Relaxed structures: Zr2PdZn

Films of Zr2PdZn with (110) faces were cut to different thicknesses. Each has the bulk's composition, and bare surfaces. The in-plane lattice was held at the bulk's, and all atoms relaxed.

The (110) surface of Zr2PdZn (P4/mmm), 4.8 Å film, relaxed in PBEsol (Quantum ESPRESSO):
8
Lattice="6.3413 0 0 0 4.7542 0 0 0 15.3771" pbc="T T F"
Zn 3.171 2.377 6.205
Pd 0 2.377 6.369
Zr 1.586 0 6.734
Zr 4.755 0 6.734
Zr 1.586 2.377 8.643
Zr 4.755 2.377 8.643
Pd 0 0 9.008
Zn 3.171 0 9.172

The (110) surface of Zr2PdZn (P4/mmm), 7.1 Å film, relaxed in PBEsol (Quantum ESPRESSO):
12
Lattice="6.3413 0 0 0 4.7542 0 0 0 17.7541" pbc="T T F"
Zn 3.171 2.377 6.286
Zr 1.618 0 6.542
Zr 4.723 0 6.542
Pd 0 2.377 6.66
Pd 0 0 8.877
Zn 3.171 0 8.877
Zr 1.608 2.377 8.877
Zr 4.734 2.377 8.877
Pd 0 2.377 11.094
Zr 1.618 0 11.212
Zr 4.723 0 11.212
Zn 3.171 2.377 11.469

The (110) surface of Zr2PdZn (P4/mmm), 9.5 Å film, relaxed in PBEsol (Quantum ESPRESSO):
16
Lattice="6.3413 0 0 0 4.7542 0 0 0 20.1312" pbc="T T F"
Zn 3.171 2.377 6.207
Pd 0 2.377 6.547
Zr 1.624 0 6.621
Zr 4.717 0 6.621
Zr 1.597 2.377 8.802
Zr 4.744 2.377 8.802
Pd 0 0 8.986
Zn 3.171 0 8.976
Pd 0 2.377 11.146
Zn 3.171 2.377 11.155
Zr 1.597 0 11.329
Zr 4.744 0 11.329
Zr 1.624 2.377 13.511
Zr 4.717 2.377 13.511
Pd 0 0 13.584
Zn 3.171 0 13.924
